Relaxed structures: TiW

In TiW, one Ti atom in 16 (12-fold site) was replaced by Sc, V or Nb. All runs used one cell of 32 atoms, in which the atoms and the lattice relaxed.

TiW (R3), relaxed in r2SCAN:
{"group": "R3", "cell": {"a": 7.166, "c": 8.777}, "sites": [["Ti", "3a", 0, 0, 0.9912], ["Ti", "9b", 0.0032, 0.2624, 0.7493], ["W", "3a", 0, 0, 0.5086], ["W", "9b", 0.0054, 0.7591, 0.2508]]}

TiW (R3), relaxed in PBEsol:
{"group": "R3", "cell": {"a": 7.115, "c": 8.716}, "sites": [["Ti", "3a", 0, 0, 0.0075], ["Ti", "9b", 0.0752, 0.4056, 0.9173], ["W", "3a", 0, 0, 0.493], ["W", "9b", 0.0912, 0.6719, 0.4159]]}

TiW (R3), relaxed in r2SCAN+rVV10:
{"group": "R3", "cell": {"a": 7.149, "c": 8.751}, "sites": [["Ti", "3a", 0, 0, 0.0095], ["Ti", "9b", 0.0738, 0.404, 0.9174], ["W", "3a", 0, 0, 0.4909], ["W", "9b", 0.0926, 0.6721, 0.4158]]}

TiW (R3), relaxed in HSE06:
{"group": "R3", "cell": {"a": 7.161, "c": 8.746}, "sites": [["Ti", "3a", 0, 0, 0.0132], ["Ti", "9b", 0.0703, 0.4004, 0.9174], ["W", "3a", 0, 0, 0.4865], ["W", "9b", 0.0956, 0.672, 0.416]]}

TiW (R3), relaxed in HISS:
{"group": "R3", "cell": {"a": 7.153, "c": 8.724}, "sites": [["Ti", "3a", 0, 0, 0.0148], ["Ti", "9b", 0.069, 0.3988, 0.9175], ["W", "3a", 0, 0, 0.4845], ["W", "9b", 0.0972, 0.6721, 0.4161]]}

Sc substituting for Ti (12-fold site) in TiW (R3), 1 in 16, relaxed in r2SCAN:
{"group": "R3", "cell": {"a": 14.368, "c": 8.798}, "sites": [["Sc", "3a", 0, 0, 0.0152], ["Ti", "9b", 0.0011, 0.3707, 0.2507], ["Ti", "9b", 0.004, 0.8676, 0.2551], ["Ti", "9b", 0.0367, 0.8324, 0.5834], ["Ti", "9b", 0.1669, 0.7042, 0.5813], ["Ti", "9b", 0.1673, 0.8322, 0.3417], ["W", "3a", 0, 0, 0.4898], ["W", "9b", 0.0019, 0.1239, 0.7454], ["W", "9b", 0.0023, 0.6235, 0.7486], ["W", "9b", 0.0462, 0.2186, 0.0858], ["W", "9b", 0.1669, 0.3339, 0.8244], ["W", "9b", 0.1694, 0.4571, 0.0818]]}

Sc substituting for Ti (12-fold site) in TiW (R3), 1 in 16, relaxed in PBEsol:
{"group": "R3", "cell": {"a": 14.262, "c": 8.737}, "sites": [["Sc", "3a", 0, 0, 0.0139], ["Ti", "9b", 0.001, 0.3714, 0.2505], ["Ti", "9b", 0.0037, 0.8681, 0.2549], ["Ti", "9b", 0.0372, 0.8324, 0.5833], ["Ti", "9b", 0.1669, 0.7049, 0.5812], ["Ti", "9b", 0.1673, 0.8323, 0.3404], ["W", "3a", 0, 0, 0.4912], ["W", "9b", 0.0019, 0.1245, 0.7457], ["W", "9b", 0.0023, 0.6241, 0.7487], ["W", "9b", 0.0455, 0.2178, 0.0858], ["W", "9b", 0.1668, 0.3337, 0.826], ["W", "9b", 0.1693, 0.4576, 0.0818]]}

Sc substituting for Ti (12-fold site) in TiW (R3), 1 in 16, relaxed in HSE06:
{"group": "R3", "cell": {"a": 14.36, "c": 8.769}, "sites": [["Sc", "3a", 0, 0, 0.0191], ["Ti", "9b", 0.0013, 0.3695, 0.2511], ["Ti", "9b", 0.0044, 0.8661, 0.2553], ["Ti", "9b", 0.0356, 0.8324, 0.5832], ["Ti", "9b", 0.1669, 0.7026, 0.5814], ["Ti", "9b", 0.1676, 0.8322, 0.3452], ["W", "3a", 0, 0, 0.4852], ["W", "9b", 0.0017, 0.1222, 0.7452], ["W", "9b", 0.0021, 0.6222, 0.7488], ["W", "9b", 0.0477, 0.2202, 0.0858], ["W", "9b", 0.1669, 0.3341, 0.8206], ["W", "9b", 0.1694, 0.456, 0.082]]}

V substituting for Ti (12-fold site) in TiW (R3), 1 in 16, relaxed in r2SCAN:
{"group": "R3", "cell": {"a": 14.296, "c": 8.775}, "sites": [["Ti", "9b", 0, 0.8732, 0.2473], ["Ti", "9b", 0.001, 0.5005, 0.008], ["Ti", "9b", 0.0015, 0.3701, 0.2506], ["Ti", "9b", 0.0354, 0.8315, 0.5846], ["Ti", "9b", 0.1697, 0.7033, 0.5862], ["V", "3a", 0, 0, 0.004], ["W", "3a", 0, 0, 0.4942], ["W", "9b", 0.0005, 0.5004, 0.4927], ["W", "9b", 0.003, 0.1229, 0.7511], ["W", "9b", 0.0035, 0.6235, 0.7501], ["W", "9b", 0.0411, 0.2082, 0.0808], ["W", "9b", 0.1695, 0.4562, 0.0826]]}

V substituting for Ti (12-fold site) in TiW (R3), 1 in 16, relaxed in PBEsol:
{"group": "R3", "cell": {"a": 14.195, "c": 8.716}, "sites": [["Ti", "9b", 0.0001, 0.8738, 0.2473], ["Ti", "9b", 0.0008, 0.5003, 0.0064], ["Ti", "9b", 0.0014, 0.3709, 0.2505], ["Ti", "9b", 0.0363, 0.8316, 0.5844], ["Ti", "9b", 0.1696, 0.7039, 0.5861], ["V", "3a", 0, 0, 0.003], ["W", "3a", 0, 0, 0.4956], ["W", "9b", 0.0004, 0.5003, 0.4944], ["W", "9b", 0.0029, 0.1234, 0.7511], ["W", "9b", 0.0033, 0.6242, 0.75], ["W", "9b", 0.0407, 0.2078, 0.0809], ["W", "9b", 0.1694, 0.4569, 0.0827]]}

V substituting for Ti (12-fold site) in TiW (R3), 1 in 16, relaxed in HSE06:
{"group": "R3", "cell": {"a": 14.284, "c": 8.744}, "sites": [["Ti", "9b", 0.0013, 0.5009, 0.0129], ["Ti", "9b", 0.0017, 0.3679, 0.2508], ["Ti", "9b", 0.0326, 0.8315, 0.5846], ["Ti", "9b", 0.1289, 0.1285, 0.2469], ["Ti", "9b", 0.1701, 0.7016, 0.5864], ["V", "3a", 0, 0, 0.0087], ["W", "3a", 0, 0, 0.489], ["W", "9b", 0.0009, 0.5009, 0.4872], ["W", "9b", 0.0032, 0.1217, 0.7516], ["W", "9b", 0.0035, 0.6217, 0.7501], ["W", "9b", 0.0426, 0.2096, 0.0809], ["W", "9b", 0.1691, 0.4544, 0.0825]]}

Nb substituting for Ti (12-fold site) in TiW (R3), 1 in 16, relaxed in r2SCAN:
{"group": "R3", "cell": {"a": 14.344, "c": 8.794}, "sites": [["Nb", "3a", 0, 0, 0.0102], ["Ti", "9b", 0.0013, 0.3698, 0.2496], ["Ti", "9b", 0.0018, 0.8696, 0.2527], ["Ti", "9b", 0.0353, 0.8315, 0.5839], ["Ti", "9b", 0.1665, 0.8331, 0.3425], ["Ti", "9b", 0.1676, 0.7029, 0.5833], ["W", "3a", 0, 0, 0.4915], ["W", "9b", 0.0024, 0.1239, 0.7469], ["W", "9b", 0.0031, 0.6234, 0.7501], ["W", "9b", 0.0433, 0.2129, 0.0836], ["W", "9b", 0.1665, 0.3334, 0.8245], ["W", "9b", 0.169, 0.4558, 0.0824]]}

Nb substituting for Ti (12-fold site) in TiW (R3), 1 in 16, relaxed in PBEsol:
{"group": "R3", "cell": {"a": 14.241, "c": 8.736}, "sites": [["Nb", "3a", 0, 0, 0.0083], ["Ti", "9b", 0.0011, 0.3705, 0.2493], ["Ti", "9b", 0.0018, 0.8706, 0.2526], ["Ti", "9b", 0.0363, 0.8315, 0.5838], ["Ti", "9b", 0.1665, 0.8331, 0.3409], ["Ti", "9b", 0.1676, 0.7036, 0.5833], ["W", "3a", 0, 0, 0.4934], ["W", "9b", 0, 0.4999, 0.4932], ["W", "9b", 0.0022, 0.1245, 0.7465], ["W", "9b", 0.0031, 0.6242, 0.7502], ["W", "9b", 0.0426, 0.2121, 0.0838], ["W", "9b", 0.169, 0.4563, 0.0824]]}

Nb substituting for Ti (12-fold site) in TiW (R3), 1 in 16, relaxed in r2SCAN+rVV10:
{"group": "R3", "cell": {"a": 14.31, "c": 8.767}, "sites": [["Nb", "3a", 0, 0, 0.0108], ["Ti", "9b", 0.0013, 0.3697, 0.2496], ["Ti", "9b", 0.0018, 0.8694, 0.2527], ["Ti", "9b", 0.0352, 0.8316, 0.5839], ["Ti", "9b", 0.1665, 0.8331, 0.3431], ["Ti", "9b", 0.1676, 0.7028, 0.5833], ["W", "3a", 0, 0, 0.491], ["W", "9b", 0.0024, 0.1238, 0.7468], ["W", "9b", 0.003, 0.6233, 0.75], ["W", "9b", 0.0435, 0.213, 0.0836], ["W", "9b", 0.1665, 0.3334, 0.8241], ["W", "9b", 0.169, 0.4557, 0.0823]]}

Nb substituting for Ti (12-fold site) in TiW (R3), 1 in 16, relaxed in HSE06:
{"group": "R3", "cell": {"a": 14.337, "c": 8.759}, "sites": [["Nb", "3a", 0, 0, 0.0153], ["Ti", "9b", 0.0015, 0.3679, 0.2501], ["Ti", "9b", 0.0016, 0.8672, 0.2523], ["Ti", "9b", 0.0329, 0.8317, 0.5837], ["Ti", "9b", 0.1666, 0.8332, 0.3468], ["Ti", "9b", 0.1675, 0.701, 0.5833], ["W", "3a", 0, 0, 0.4862], ["W", "9b", 0.0026, 0.1225, 0.748], ["W", "9b", 0.0026, 0.6215, 0.7498], ["W", "9b", 0.0452, 0.2147, 0.0836], ["W", "9b", 0.1665, 0.3334, 0.8193], ["W", "9b", 0.1688, 0.4544, 0.0826]]}

Nb substituting for Ti (12-fold site) in TiW (R3), 1 in 16, relaxed in HISS:
{"group": "R3", "cell": {"a": 14.322, "c": 8.735}, "sites": [["Nb", "3a", 0, 0, 0.0175], ["Ti", "9b", 0.0016, 0.3673, 0.2501], ["Ti", "9b", 0.0018, 0.8664, 0.2526], ["Ti", "9b", 0.0322, 0.8315, 0.5838], ["Ti", "9b", 0.1667, 0.8333, 0.3486], ["Ti", "9b", 0.1676, 0.7003, 0.5832], ["W", "3a", 0, 0, 0.4837], ["W", "9b", 0.0001, 0.4998, 0.484], ["W", "9b", 0.0026, 0.1216, 0.7479], ["W", "9b", 0.0026, 0.6209, 0.7497], ["W", "9b", 0.0459, 0.2154, 0.0836], ["W", "9b", 0.1689, 0.4535, 0.0828]]}
